Relaxed structures: Cs2PNO6

Biaxial strain was applied to Cs2PNO6 in the (100) plane. Positive strain is tensile. Indices refer to the conventional cell of the ordered crystal (Pm). The atoms and the rest of the lattice relaxed, so that the only stress is the imposed one.

Cs2PNO6 (Pm), -2% biaxial strain in the (100) plane, relaxed in PBEsol (GPAW):
{"group": "Pm", "cell": {"a": 5.192, "b": 5.883, "c": 7.535, "beta": 106.94}, "sites": [["Cs", "1a", 0.418, 0, 0.2326], ["Cs", "1b", 0.5797, 0.5, 0.7654], ["N", "1a", 0.9918, 0, 0.7634], ["O", "1a", 0.7533, 0, 0.6588], ["O", "1b", 0.2944, 0.5, 0.3589], ["O", "2c", 0.1102, 0.1855, 0.8165], ["O", "2c", 0.8675, 0.2793, 0.1747], ["P", "1b", 0.0074, 0.5, 0.2385]]}

Cs2PNO6 (Pm), -1% biaxial strain in the (100) plane, relaxed in PBEsol (GPAW):
{"group": "Pm", "cell": {"a": 5.138, "b": 5.943, "c": 7.612, "beta": 107.24}, "sites": [["Cs", "1a", 0.418, 0, 0.2328], ["Cs", "1b", 0.5792, 0.5, 0.7651], ["N", "1a", 0.9916, 0, 0.7641], ["O", "1a", 0.7518, 0, 0.6574], ["O", "1b", 0.2968, 0.5, 0.3604], ["O", "2c", 0.1108, 0.1836, 0.8183], ["O", "2c", 0.8667, 0.2815, 0.1729], ["P", "1b", 0.0077, 0.5, 0.2378]]}

Cs2PNO6 (Pm), +1% biaxial strain in the (100) plane, relaxed in PBEsol (GPAW):
{"group": "Pm", "cell": {"a": 5.031, "b": 6.063, "c": 7.766, "beta": 107.87}, "sites": [["Cs", "1a", 0.4183, 0, 0.2324], ["Cs", "1b", 0.5779, 0.5, 0.7651], ["N", "1a", 0.9909, 0, 0.765], ["O", "1a", 0.7489, 0, 0.6538], ["O", "1b", 0.3014, 0.5, 0.3641], ["O", "2c", 0.1115, 0.1799, 0.8216], ["O", "2c", 0.8655, 0.2859, 0.1697], ["P", "1b", 0.0086, 0.5, 0.2369]]}

Cs2PNO6 (Pm), +2% biaxial strain in the (100) plane, relaxed in PBEsol (GPAW):
{"group": "Pm", "cell": {"a": 4.978, "b": 6.123, "c": 7.843, "beta": 108.22}, "sites": [["Cs", "1a", 0.4186, 0, 0.232], ["Cs", "1b", 0.577, 0.5, 0.7652], ["N", "1a", 0.9903, 0, 0.7652], ["O", "1a", 0.7474, 0, 0.6517], ["O", "1b", 0.304, 0.5, 0.3662], ["O", "2c", 0.1115, 0.1782, 0.8231], ["O", "2c", 0.8652, 0.2881, 0.1684], ["P", "1b", 0.0093, 0.5, 0.2368]]}

Cs2PNO6 (Pm), +2% biaxial strain in the (100) plane, other dimensions held, relaxed in PBEsol (GPAW):
{"group": "Pm", "cell": {"a": 5.093, "b": 6.123, "c": 7.843, "beta": 107.87}, "sites": [["Cs", "1a", 0.4178, 0, 0.2287], ["Cs", "1b", 0.5812, 0.5, 0.7645], ["N", "1a", 0.991, 0, 0.7651], ["O", "1a", 0.7525, 0, 0.6544], ["O", "1b", 0.2964, 0.5, 0.3649], ["O", "2c", 0.1099, 0.1783, 0.8215], ["O", "2c", 0.8667, 0.2879, 0.1708], ["P", "1b", 0.0078, 0.5, 0.2378]]}
